Relaxed structures: Co3Cu

The amount of Ni in Co3Cu was varied, by putting it in place of one Co atom (next to 12 Co) in cells of 36, 16 and 8 atoms. In each cell the atoms and the lattice relaxed.

Ni substituting for Co (next to 12 Co) in Co3Cu (P-6m2), 3.7% Ni, spin-polarized, relaxed in PBE (VASP):
{"group": "P-6m2", "cell": {"a": 7.495, "c": 8.225}, "sites": [["Co", "1d", "1/3", "2/3", 0.5], ["Co", "1f", "2/3", "1/3", 0.5], ["Co", "6m", 0.0003, 0.3344, 0.5], ["Co", "6n", 0.1114, 0.2227, 0.2592], ["Co", "6n", 0.1115, 0.5557, 0.259], ["Co", "6n", 0.4445, 0.2223, 0.2592], ["Cu", "1a", 0, 0, 0], ["Cu", "1c", "1/3", "2/3", 0], ["Cu", "1e", "2/3", "1/3", 0], ["Cu", "6l", 0.0001, 0.3333, 0], ["Ni", "1b", 0, 0, 0.5]]}

Ni substituting for Co (next to 12 Co) in Co3Cu (P-6m2), 8.33% Ni, spin-polarized, relaxed in PBE (VASP):
{"group": "P-6m2", "cell": {"a": 5.005, "c": 8.222}, "sites": [["Co", "2i", "2/3", "1/3", 0.2588], ["Co", "3k", 0.0007, 0.5003, 0.5], ["Co", "6n", 0.1671, 0.3342, 0.2589], ["Cu", "1a", 0, 0, 0], ["Cu", "3j", 0.5, 0, 0], ["Ni", "1b", 0, 0, 0.5]]}

Ni substituting for Co (next to 12 Co) in Co3Cu (P-6m2), 16.7% Ni, spin-polarized, relaxed in PBE (VASP):
8
Lattice="2.4993 0 0 -1.2496 2.1645 0 0 0 16.5011" pbc="T T T"
Co 1.25 0.721 0.955
Cu 0 1.443 3.085
Co 1.25 0.721 5.215
Ni 0 1.443 7.219
Co 1.25 0.721 9.223
Cu 0 1.443 11.354
Co 1.25 0.721 13.483
Co 0 1.443 15.47
